Crystal record: Ti3Mn3InAs (Amm2)

The starting structure is that of Mn3Sn (P6_3/mmc), with half of the Mn replaced by Ti and Sn replaced by equal parts of In and As in one ordered arrangement.

How was it computed?
Structure relaxed by PBEsol in the program VASP. Also run on that structure: LDA (GPAW). Relaxed separately: the machine-learned potential PET-OMat-S.

Computing times, on virtual CPUs of a shared Intel Xeon server
Method | k-points | One run
PBEsol (VASP) | 9×8×8 | not given
LDA (GPAW) | 9×8×8 | 4.1 min on 8 CPUs
r2SCAN (VASP) | 9×8×8 | not given
PET-OMat-S | n/a | under 1 s on 1 CPU
One run is the wall time to compute the 8-atom cell from scratch, at fixed geometry with those k-points, plus any analysis of its bands, orbitals and charges, which differs between methods.

The formation energy's elemental references include antiferromagnetic fcc Mn. The density of states is a broadened average over interpolated bands, and can be 20% or more from the value at the Fermi level itself. Bulk Ti3Mn3InAs was computed with parallel spins. At its relaxed geometry under PBEsol, one antiparallel start ends about 40 meV per magnetic atom higher, and no other order was tried.

What does the calculation predict?
Property | Method and value
Formation energy (eV/atom) | PET-OMat-S gives −0.129
Spin moment per atom (μB) | LDA gives 0.54
Volume per atom (Å³) | PET-OMat-S gives 15.36
Density of states at E_F (states/eV per atom) | LDA gives 0.93

What is known of its stability?
At 0 K, PET-OMat-S finds it unstable, with imaginary vibration at the zone centre (down to 29i cm⁻¹).

Where are the atoms?
{"space_group": "Amm2 (No. 38)", "abc_angstrom": [4.354, 6.22, 8.534], "angles": [90, 90, 90], "sites": [["Ti", "2a", 0, 0, 0.1311], ["Ti", "4e", 0.5, 0.2468, 0.0926], ["Mn", "4d", 0, 0.2272, 0.397], ["Mn", "2b", 0.5, 0, 0.8771], ["As", "2b", 0.5, 0, 0.3409], ["In", "2a", 0, 0, 0.6716]]}